Relaxed structures: SnO

The crystal structure of SnO was changed from Cmce to Pmn21, wurtzite or P4/nmm. The composition was held, and the atoms and the lattice relaxed within each structure's symmetry.

SnO (P63mc), unstable to distortion according to a learned potential, relaxed in rVV10:
{"group": "P6_3mc", "cell": {"a": 4.14, "c": 5.569}, "sites": [["O", "2b", "1/3", "2/3", 0.3892], ["Sn", "2b", "1/3", "2/3", 0.9868]]}
